Crystal record: Ca3LaCr2O8 (Amm2)

The starting structure is that of Sr3LaNi2O8 (Amm2), with Ni replaced by Cr, and Sr replaced by Ca.

VASP relaxed the atoms and the lattice in PBE+U, with PBE PAW potentials (O, Ca_pv, Cr_pv, La), a 520 eV cutoff, Gaussian smearing of 0.05 eV, U = 3.7 eV on Cr d and 4×5×5 k-points along the computed cell's own vectors. r2SCAN was run once at that geometry, with no U, from the same starting spins. Its potential for Cr has the 3p shell in the core. The spins are collinear and spin–orbit coupling is left out, so no moment has an orbital part. An atom's moment is the part within a sphere round it, so the atoms' moments needn't add up to the cell's. In a test, such moments on V to Ni lay typically 0.2 to 0.4 μB from measured ordered moments. In a test, a search of spin orders like the one below ended with antiparallel spins for three in four known antiferromagnets, and with parallel ones for seven in eight ferromagnets.

Computing times, on virtual CPUs of a shared server
Method | k-points | Work | Runs | Total CPU time
PBE+U (VASP) | 4×5×5 | 1 cell of 14 atoms, relaxed | 9 | 3.9 h
r2SCAN (VASP) | 4×5×5 | 1 cell of 14 atoms, fixed geometry | 1 | 31 min
A total includes any relaxation, mostly from another method's geometry, and further runs for band edges, spin states, other properties or references, whose cells and meshes can differ.

A machine-learned potential finds that the relaxed structure, once disturbed, distorts and gains about 10 meV per atom or more. The PBE+U formation energy is against the pure elements, each relaxed by the same method but with no U on Cr. It includes the fitted corrections of Wang et al. (2021) that the Materials Project uses: −0.687 eV for each O and −1.999 eV for each Cr. In a test on known compounds, such values lay typically 0.05 eV per atom from measured enthalpies, and over 0.18 in one case of ten. It doesn't show whether the crystal is stable against other compounds.

The crystal is orthorhombic, Amm2 (No. 38), with a = 5.382 Å, b = 5.382 Å, c = 12.185 Å. These and the sites are of the conventional cell, and the computed one has 14 atoms.

Element | Site | Position | Spin moment in PBE+U (μB) | Spin moment in r2SCAN (μB)
O | 8f | 0.2454, 0.2446, 0.0002 | 0.02 | 0.02
O | 2a | 0, 0, 0.1668 | 0.00 | −0.01
O | 2b | 1/2, 0, 0.6678 | −0.02 | −0.01
O | 2b | 1/2, 0, 0.3319 | −0.02 | −0.01
O | 2a | 0, 0, 0.8320 | 0.01 | 0.00
Ca | 2a | 0, 0, 0.3528 | 0.00 | 0.00
Ca | 2a | 0, 0, 0.6435 | 0.00 | 0.00
Ca | 2b | 1/2, 0, 0.1456 | 0.00 | 0.00
Cr | 2b | 1/2, 0, 0.5013 | 2.84 | 2.56
Cr | 2a | 0, 0, 0.0039 | −1.96 | −2.06
La | 2b | 1/2, 0, 0.8536 | 0.00 | 0.00

Property | Method and value
Net spin moment of the 14-atom cell | PBE+U gives 1.00 μB, r2SCAN gives 0.56 μB
Formation energy | PBE+U gives −3.002 eV/atom
Volume | PBE+U gives 12.61 Å³ per atom

In PBE+U the state given has antiparallel spins that don't cancel, and a gap at the computed k-points. Its spins started with sizes of 4 μB on Cr. The crystal was first relaxed from a start with parallel spins, and two other patterns of signs were then tried at that geometry. The lower lay 26 meV per atom of Cr below the first state, so it was relaxed in its turn and is the one given. The first had parallel spins, with a net moment of 5.00 μB for this cell. An order that wasn't tried may lie lower. The relaxation kept the symmetry of the atoms and their starting spins. Any distortions of under 0.02 Å were then averaged out.